Relaxed structures: FeGe

One point defect at a time was put into FeGe: Ge interstitial; C interstitial. The perfect cell has 36 atoms. Its lattice was held, and the atoms relaxed.

A neutral Ge interstitial in FeGe (P6/mmm), 36-atom cell, spin-polarized, relaxed in PBE:
{"group": "P6mm", "cell": {"a": 8.593, "c": 8.089}, "sites": [["Fe", "3c", 0, 0.5, 0.0042], ["Fe", "3c", 0, 0.5, 0.5045], ["Fe", "6e", 0.1638, 0.3275, 0.5037], ["Fe", "6e", 0.1703, 0.3406, 0.0043], ["Ge", "1a", 0, 0, 0.0156], ["Ge", "1a", 0, 0, 0.3537], ["Ge", "1a", 0, 0, 0.6629], ["Ge", "2b", "1/3", "2/3", 0.0037], ["Ge", "2b", "1/3", "2/3", 0.5046], ["Ge", "6d", 0, 0.3365, 0.755], ["Ge", "6d", 0, 0.3371, 0.2534]]}

A neutral C interstitial in FeGe (P6/mmm), 36-atom cell, spin-polarized, relaxed in PBE:
37
Lattice="0 0 8.0886 0 8.5925 0 -7.4414 -4.2963 0" pbc="T T T"
Fe -2.477 0.039 0.046
Fe -6.169 2.17 0.046
Fe -3.67 2.236 0.032
Ge -4.784 0.306 1.029
Ge -0.078 5.67 1.943
Ge -2.491 7.064 1.943
Ge -0.023 2.827 1.997
Ge -4.982 5.69 1.997
Ge -2.411 1.463 2.051
Ge -4.968 2.94 2.051
Ge -4.974 -0.022 3.613
Fe -6.219 -2.179 4.023
Fe -2.476 -0.06 4.031
Fe -6.255 2.122 4.031
Fe -3.732 2.128 4.044
Fe -0.042 4.282 4.028
Fe -3.712 6.401 4.028
Ge -0.014 8.568 4.043
Fe -1.268 2.121 4.064
Fe -4.97 4.258 4.064
Ge -2.505 4.254 4.08
Fe -1.265 6.401 4.066
Ge -0.033 2.8 6.039
Ge -5 5.668 6.039
Ge -2.55 -1.445 6.128
Ge -2.581 1.347 6.07
Ge -7.417 1.365 6.128
Ge -4.984 2.734 6.07
C -5.511 -0.953 7.73
Fe -3.999 -1.917 8.02
Fe -7.102 -0.125 8.02
Ge -2.47 4.314 8.038
Fe -6.401 -2.494 8.085
Fe -1.274 2.085 8.063
Fe -4.998 4.235 8.063
Fe -1.332 6.285 8.051
Ge -0.122 8.382 8.064
